Nb2Si3C4Ge (R3m)

This crystal was built from Sn2Si3C4Ge (R3m; itself made from SiC by substitution) by replacing Sn by Nb.

Structure relaxed by rev-vdW-DF2 in the program VASP.

Computing times, on virtual CPUs of a shared server
Method | k-points | One run
rev-vdW-DF2 (VASP) | 10×10×10 | 2.3 min on 8 CPUs
r2SCAN (VASP) | 10×10×10 | 8.7 min on 6 CPUs
One run is the wall time to compute the 10-atom cell from scratch, at fixed geometry with those k-points, plus any analysis of its bands, orbitals and charges, which differs between methods.

The density of states is a broadened average over interpolated bands, and can be 20% or more from the value at the Fermi level itself. The formation energy's elemental references include diamond-cubic C.

Method | Formation energy (eV/atom) | Volume per atom (Å³) | Density of states at E_F (states/eV per atom)
rev-vdW-DF2 | 0.041 | 13.04 | 0.50

It has no band gap in rev-vdW-DF2, and the states at the Fermi level are mainly Nb d.

In rev-vdW-DF2 it is unstable against its elements.

The crystal is trigonal, R3m (No. 160, hexagonal axes), with a = 3.114 Å, c = 46.594 Å. Its sites are C 3a (0, 0, 0.8767), 3a (0, 0, 0.5971), 3a (0, 0, 0.1416), 3a (0, 0, 0.9841); Si 3a (0, 0, 0.9177), 3a (0, 0, 0.6389), 3a (0, 0, 0.4646); Ge 3a (0, 0, 0.4101); Nb 3a (0, 0, 0.1893), 3a (0, 0, 0.0298).